Computed properties of Ba2Ag2Cu2Se3S (Cm)

This crystal was built from BaAgCuSe2 (Cmme) by replacing 25% of the Se by S in an ordered pattern.

The geometry is from HSE06 (420 eV cutoff) under symmetry constraints. Values from r2SCAN, r2SCAN+SOC and the machine-learned potential MACE-MPA-0 follow a separate relaxation.

Computing times, on virtual CPUs of a shared AMD EPYC server
Method | k-points | One run
HSE06 | 5×5×4 | 1.8 min on 4 CPUs
r2SCAN | 5×5×4 | 2.3 min on 1 CPU
r2SCAN+SOC | 5×5×4 | 87 s on 4 CPUs
DD-RSH-CAM | 3×3×2 | 1.9 min on 1 CPU
MACE-MPA-0 | n/a | under 1 s on 1 CPU
One run is the wall time to compute the 10-atom cell from scratch, at fixed geometry with those k-points, plus any analysis of its bands, orbitals and charges, which differs between methods. One run of DD-RSH-CAM leaves out the run for its permittivity.

The formation energy's elemental references include the S8 molecule.

{"space_group": "Cm (No. 8)", "abc_angstrom": [14.041, 6.014, 5.698], "angles": [90, 90.19, 90], "sites": [["Cu", "2a", 0.0035, 0, 0.5246], ["Cu", "2a", 0.4987, 0, 0.5062], ["S", "2a", 0.1292, 0, 0.7488], ["Se", "2a", 0.879, 0, 0.2596], ["Se", "2a", 0.3681, 0, 0.7461], ["Se", "2a", 0.6259, 0, 0.2536], ["Ag", "4b", 0.0014, 0.2485, 0.98], ["Ba", "2a", 0.2432, 0, 0.2473], ["Ba", "2a", 0.7494, 0, 0.7539]]}

At 0 K, PBEsol in a DFT program finds a vibration that is very soft or unstable.

Property | Method and value
Band gap (eV) | HSE06 gives 1.96, r2SCAN gives 1.36, r2SCAN+SOC gives 1.36
Formation energy (eV/atom) | HSE06 gives −1.032, r2SCAN gives −1.024, r2SCAN+SOC gives −1.022, MACE-MPA-0 gives −0.857
Volume per atom (Å³) | HSE06 gives 24.06, r2SCAN gives 23.88, r2SCAN+SOC gives 23.87, MACE-MPA-0 gives 24.98
Harmonic-mean hole mass (m_e) | r2SCAN gives 0.62, r2SCAN+SOC gives 0.62

In HSE06 the gap is indirect.